Relaxed structures: Al5P2AsSb2

In Al5P2AsSb2, every Sb atom was replaced by N or Bi. Each began in the structure of Al5P2AsSb2, and the atoms and the lattice relaxed within its symmetry.

Al5P2AsSb2 (I-4m2), relaxed in HSE06 (our DFT code):
{"group": "I-4m2", "cell": {"a": 4.096, "c": 28.909}, "sites": [["Al", "2b", 0, 0, 0.5], ["Al", "4e", 0, 0, 0.1124], ["Al", "4e", 0, 0, 0.298], ["As", "2c", 0, 0.5, 0.25], ["P", "4f", 0, 0.5, 0.6573], ["Sb", "4f", 0, 0.5, 0.0561]]}

Al5P2AsSb2 (I-4m2), relaxed in revTPSS (VASP):
{"group": "I-4m2", "cell": {"a": 4.103, "c": 28.922}, "sites": [["Al", "2b", 0, 0, 0.5], ["Al", "4e", 0, 0, 0.1128], ["Al", "4e", 0, 0, 0.2978], ["As", "2c", 0, 0.5, 0.25], ["P", "4f", 0, 0.5, 0.6576], ["Sb", "4f", 0, 0.5, 0.0563]]}

Al5P2AsSb2 (I-4m2), relaxed in mBEEF (VASP):
{"group": "I-4m2", "cell": {"a": 4.091, "c": 28.917}, "sites": [["Al", "2b", 0, 0, 0.5], ["Al", "4e", 0, 0, 0.1124], ["Al", "4e", 0, 0, 0.2979], ["As", "2c", 0, 0.5, 0.25], ["P", "4f", 0, 0.5, 0.6573], ["Sb", "4f", 0, 0.5, 0.0561]]}

Al5P2AsSb2 (I-4m2), relaxed in HISS (our DFT code):
{"group": "I-4m2", "cell": {"a": 4.08, "c": 28.832}, "sites": [["Al", "2b", 0, 0, 0.5], ["Al", "4e", 0, 0, 0.1122], ["Al", "4e", 0, 0, 0.2979], ["As", "2c", 0, 0.5, 0.25], ["P", "4f", 0, 0.5, 0.6572], ["Sb", "4f", 0, 0.5, 0.056]]}

Al5P2AsSb2 (I-4m2), relaxed in LDA (CP2K):
{"group": "I-4m2", "cell": {"a": 4.061, "c": 28.59}, "sites": [["Al", "2b", 0, 0, 0.5], ["Al", "4e", 0, 0, 0.1121], ["Al", "4e", 0, 0, 0.298], ["As", "2c", 0, 0.5, 0.25], ["P", "4f", 0, 0.5, 0.6571], ["Sb", "4f", 0, 0.5, 0.056]]}

Al5P2AsN2 (I-4m2), relaxed in HSE06 (our DFT code):
{"group": "I-4m2", "cell": {"a": 3.631, "c": 24.269}, "sites": [["Al", "2b", 0, 0, 0.5], ["Al", "4e", 0, 0, 0.0676], ["Al", "4e", 0, 0, 0.3134], ["As", "2c", 0, 0.5, 0.25], ["N", "4f", 0, 0.5, 0.0311], ["P", "4f", 0, 0.5, 0.6273]]}

Al5P2AsN2 (I-4m2), relaxed in PBEsol (our DFT code):
{"group": "I-4m2", "cell": {"a": 3.638, "c": 24.202}, "sites": [["Al", "2b", 0, 0, 0.5], ["Al", "4e", 0, 0, 0.0672], ["Al", "4e", 0, 0, 0.3136], ["As", "2c", 0, 0.5, 0.25], ["N", "4f", 0, 0.5, 0.0308], ["P", "4f", 0, 0.5, 0.627]]}

Al5P2AsN2 (I-4m2), relaxed in mBEEF (VASP):
{"group": "I-4m2", "cell": {"a": 3.619, "c": 24.314}, "sites": [["Al", "2b", 0, 0, 0.5], ["Al", "4e", 0, 0, 0.0687], ["Al", "4e", 0, 0, 0.3131], ["As", "2c", 0, 0.5, 0.25], ["N", "4f", 0, 0.5, 0.0319], ["P", "4f", 0, 0.5, 0.628]]}

Al5P2AsN2 (I-4m2), relaxed in HISS (our DFT code):
{"group": "I-4m2", "cell": {"a": 3.614, "c": 24.219}, "sites": [["Al", "2b", 0, 0, 0.5], ["Al", "4e", 0, 0, 0.0679], ["Al", "4e", 0, 0, 0.3133], ["As", "2c", 0, 0.5, 0.25], ["N", "4f", 0, 0.5, 0.0313], ["P", "4f", 0, 0.5, 0.6275]]}

Al5P2AsBi2 (I-4m2), relaxed in PBEsol (our DFT code):
{"group": "I-4m2", "cell": {"a": 4.136, "c": 29.23}, "sites": [["Al", "2b", 0, 0, 0.5], ["Al", "4e", 0, 0, 0.1162], ["Al", "4e", 0, 0, 0.2966], ["As", "2c", 0, 0.5, 0.25], ["Bi", "4f", 0, 0.5, 0.058], ["P", "4f", 0, 0.5, 0.6599]]}

Al5P2AsBi2 (I-4m2), relaxed in r2SCAN (our DFT code):
{"group": "I-4m2", "cell": {"a": 4.142, "c": 29.319}, "sites": [["Al", "2b", 0, 0, 0.5], ["Al", "4e", 0, 0, 0.1158], ["Al", "4e", 0, 0, 0.2966], ["As", "2c", 0, 0.5, 0.25], ["Bi", "4f", 0, 0.5, 0.0578], ["P", "4f", 0, 0.5, 0.6597]]}

Al5P2AsBi2 (I-4m2), relaxed in revTPSS (VASP):
{"group": "I-4m2", "cell": {"a": 4.143, "c": 29.299}, "sites": [["Al", "2b", 0, 0, 0.5], ["Al", "4e", 0, 0, 0.1162], ["Al", "4e", 0, 0, 0.2966], ["As", "2c", 0, 0.5, 0.25], ["Bi", "4f", 0, 0.5, 0.0579], ["P", "4f", 0, 0.5, 0.6599]]}

Al5P2AsBi2 (I-4m2), relaxed in mBEEF (VASP):
{"group": "I-4m2", "cell": {"a": 4.129, "c": 29.32}, "sites": [["Al", "2b", 0, 0, 0.5], ["Al", "4e", 0, 0, 0.1156], ["Al", "4e", 0, 0, 0.2968], ["As", "2c", 0, 0.5, 0.25], ["Bi", "4f", 0, 0.5, 0.0577], ["P", "4f", 0, 0.5, 0.6595]]}

Al5P2AsBi2 (I-4m2), relaxed in HISS (our DFT code):
{"group": "I-4m2", "cell": {"a": 4.119, "c": 29.193}, "sites": [["Al", "2b", 0, 0, 0.5], ["Al", "4e", 0, 0, 0.1153], ["Al", "4e", 0, 0, 0.2968], ["As", "2c", 0, 0.5, 0.25], ["Bi", "4f", 0, 0.5, 0.0575], ["P", "4f", 0, 0.5, 0.6593]]}

Al5P2AsBi2 (I-4m2), relaxed in LDA (CP2K):
{"group": "I-4m2", "cell": {"a": 4.103, "c": 28.908}, "sites": [["Al", "2b", 0, 0, 0.5], ["Al", "4e", 0, 0, 0.1152], ["Al", "4e", 0, 0, 0.2969], ["As", "2c", 0, 0.5, 0.25], ["Bi", "4f", 0, 0.5, 0.0575], ["P", "4f", 0, 0.5, 0.6592]]}

Al5P2AsBi2 (I-4m2), held on the lattice of Al5P2AsSb2, relaxed in HSE06 (our DFT code):
{"group": "I-4m2", "cell": {"a": 4.096, "c": 28.909}, "sites": [["Al", "2b", 0, 0, 0.5], ["Al", "4e", 0, 0, 0.1158], ["Al", "4e", 0, 0, 0.2968], ["As", "2c", 0, 0.5, 0.25], ["Bi", "4f", 0, 0.5, 0.0577], ["P", "4f", 0, 0.5, 0.6596]]}

Al5P2AsBi2 (I-4m2), held on the lattice of Al5P2AsSb2, relaxed in PBEsol (our DFT code):
{"group": "I-4m2", "cell": {"a": 4.092, "c": 28.833}, "sites": [["Al", "2b", 0, 0, 0.5], ["Al", "4e", 0, 0, 0.1164], ["Al", "4e", 0, 0, 0.2967], ["As", "2c", 0, 0.5, 0.25], ["Bi", "4f", 0, 0.5, 0.058], ["P", "4f", 0, 0.5, 0.66]]}

Al5P2AsBi2 (I-4m2), held on the lattice of Al5P2AsSb2, relaxed in r2SCAN (our DFT code):
{"group": "I-4m2", "cell": {"a": 4.099, "c": 28.927}, "sites": [["Al", "2b", 0, 0, 0.5], ["Al", "4e", 0, 0, 0.116], ["Al", "4e", 0, 0, 0.2966], ["As", "2c", 0, 0.5, 0.25], ["Bi", "4f", 0, 0.5, 0.0579], ["P", "4f", 0, 0.5, 0.6598]]}

Al5P2AsBi2 (I-4m2), held on the lattice of Al5P2AsSb2, relaxed in mBEEF (VASP):
{"group": "I-4m2", "cell": {"a": 4.091, "c": 28.916}, "sites": [["Al", "2b", 0, 0, 0.5], ["Al", "4e", 0, 0, 0.1158], ["Al", "4e", 0, 0, 0.2968], ["As", "2c", 0, 0.5, 0.25], ["Bi", "4f", 0, 0.5, 0.0577], ["P", "4f", 0, 0.5, 0.6596]]}

Al5P2AsBi2 (I-4m2), held on the lattice of Al5P2AsSb2, relaxed in HISS (our DFT code):
{"group": "I-4m2", "cell": {"a": 4.08, "c": 28.83}, "sites": [["Al", "2b", 0, 0, 0.5], ["Al", "4e", 0, 0, 0.1155], ["Al", "4e", 0, 0, 0.2968], ["As", "2c", 0, 0.5, 0.25], ["Bi", "4f", 0, 0.5, 0.0576], ["P", "4f", 0, 0.5, 0.6594]]}

Al5P2AsBi2 (I-4m2), held on the lattice of Al5P2AsSb2, relaxed in LDA (CP2K):
{"group": "I-4m2", "cell": {"a": 4.061, "c": 28.59}, "sites": [["Al", "2b", 0, 0, 0.5], ["Al", "4e", 0, 0, 0.1153], ["Al", "4e", 0, 0, 0.2969], ["As", "2c", 0, 0.5, 0.25], ["Bi", "4f", 0, 0.5, 0.0575], ["P", "4f", 0, 0.5, 0.6593]]}
